Relaxed structures: CuBiOTe

Films of CuBiOTe with (100) faces were cut to different thicknesses. Each has the bulk's composition, and bare surfaces. Indices refer to the conventional cell of the ordered crystal (P4/nmm). The in-plane lattice was held at the bulk's, and all atoms relaxed.

CuBiOTe (P4/nmm), relaxed in PBE+D3 (CP2K):
{"group": "P4/nmm", "origin": 2, "cell": {"a": 4.044, "c": 9.559}, "sites": [["Bi", "2c", 0.25, 0.25, 0.8697], ["Cu", "2b", 0.25, 0.75, 0.5], ["O", "2a", 0.25, 0.75, 0], ["Te", "2c", 0.25, 0.25, 0.3194]]}

The (100) surface of CuBiOTe (P4/nmm), 4.0 Å film, relaxed in PBE+D3 (CP2K):
8
Lattice="4.0439 0 0 0 9.558 0 0 0 15.0001" pbc="T T F"
Te 0 3.099 6.144
O 2.022 9.396 6.511
Cu 2.022 4.375 7.044
Bi 0 8.213 6.956
Bi 2.022 1.345 8.044
Cu 0 5.183 7.956
O 0 0.162 8.489
Te 2.022 6.459 8.856

The (100) surface of CuBiOTe (P4/nmm), 6.0 Å film, relaxed in PBE+D3 (CP2K):
12
Lattice="4.0439 0 0 0 9.558 0 0 0 17.0001" pbc="T T F"
Te 0 3.135 6.204
O 2.022 0.001 6.59
Bi 0 8.51 6.623
Cu 2.022 4.429 7.052
O 0 0.105 8.5
Bi 2.022 1.461 8.5
Cu 0 4.525 8.5
Te 2.022 6.607 8.5
Cu 2.022 4.429 9.948
O 2.022 0.001 10.41
Bi 0 8.51 10.377
Te 0 3.135 10.796

The (100) surface of CuBiOTe (P4/nmm), 8.0 Å film, relaxed in PBE+D3 (CP2K):
16
Lattice="4.0439 0 0 0 9.558 0 0 0 19.0002" pbc="T T F"
Te 0 3.034 6.299
O 2.022 9.456 6.479
Bi 0 8.347 6.652
Cu 2.022 4.318 7.152
Bi 2.022 1.286 8.243
Te 2.022 6.553 8.387
O 0 9.528 8.461
Cu 0 4.689 8.581
Cu 2.022 4.869 10.419
O 2.022 0.03 10.539
Te 0 3.005 10.614
Bi 0 8.272 10.757
Cu 0 5.24 11.848
Bi 2.022 1.211 12.348
O 0 0.102 12.521
Te 2.022 6.524 12.701
